Relaxed structures: ScBO3

In ScBO3, one B atom in 6 was replaced by Be or Ge. All runs used one cell of 30 atoms, in which the atoms and the lattice relaxed.

Be substituting for B in ScBO3 (R-3c), 1 in 6, spin-polarized, relaxed in PBE (VASP):
30
Lattice="-4.5242 2.8173 2.4143 -1.4623 5.6691 -4.833 -3.0627 -2.8469 -7.2458" pbc="T T T"
O -5.444 3.723 -8.893
O -4.83 0.803 -7.948
O -8.032 4.828 -7.942
Sc -4.524 2.823 -7.267
B -7.147 5.651 -7.245
O -2.787 -0.821 -6.555
O -4.227 4.836 -6.556
O -6.418 2.802 -6.224
O -5.687 -0.042 -5.865
O -7.141 5.634 -5.859
O -3.499 2.017 -5.519
Sc -3.804 -0.025 -4.819
B -6.423 2.81 -4.834
B -2.621 2.834 -4.826
Sc -5.232 5.653 -4.826
Sc -1.486 5.671 -4.826
O -5.543 3.629 -4.14
O -3.352 5.656 -3.959
O -1.905 0.003 -3.8
O -2.639 2.859 -3.436
O -4.82 0.81 -3.111
O -6.241 6.451 -3.105
B -1.896 -0.007 -2.415
Sc -4.525 2.841 -2.406
Be -3.359 5.66 -2.418
O -1.018 0.81 -1.723
O -4.34 4.758 -1.645
O -3.517 1.998 -0.703
B -2.638 2.816 -0.009
Sc -5.245 5.638 -0.02

Ge substituting for B in ScBO3 (R-3c), 1 in 6, spin-polarized, relaxed in PBE (VASP):
30
Lattice="-4.5422 2.8183 2.4399 -1.449 5.6962 -4.8776 -3.0912 -2.8788 -7.317" pbc="T T T"
Sc -3.823 -0.016 -9.759
O -5.468 3.802 -8.827
O -4.86 0.82 -7.991
O -8.101 4.859 -8.034
B -7.208 5.652 -7.311
Sc -4.487 2.903 -7.183
O -2.802 -0.825 -6.604
O -4.263 4.904 -6.579
O -6.475 2.798 -6.266
O -5.723 -0.04 -5.932
O -7.197 5.655 -5.919
O -3.508 2.008 -5.533
Sc -3.851 -0.035 -4.867
B -6.472 2.818 -4.871
B -2.647 2.854 -4.841
Sc -5.283 5.696 -4.849
O -5.579 3.641 -4.19
O -3.346 5.784 -4.097
O -1.974 0.002 -3.812
O -2.704 2.87 -3.447
O -4.879 0.776 -3.135
O -6.316 6.493 -3.114
B -1.959 0.031 -2.423
Sc -4.69 2.741 -2.407
Ge -2.939 5.216 -2.424
O -1.063 0.859 -1.756
O -4.514 4.722 -1.664
O -3.559 2.044 -0.692
B -2.653 2.851 -0.008
Sc -4.53 2.873 2.309
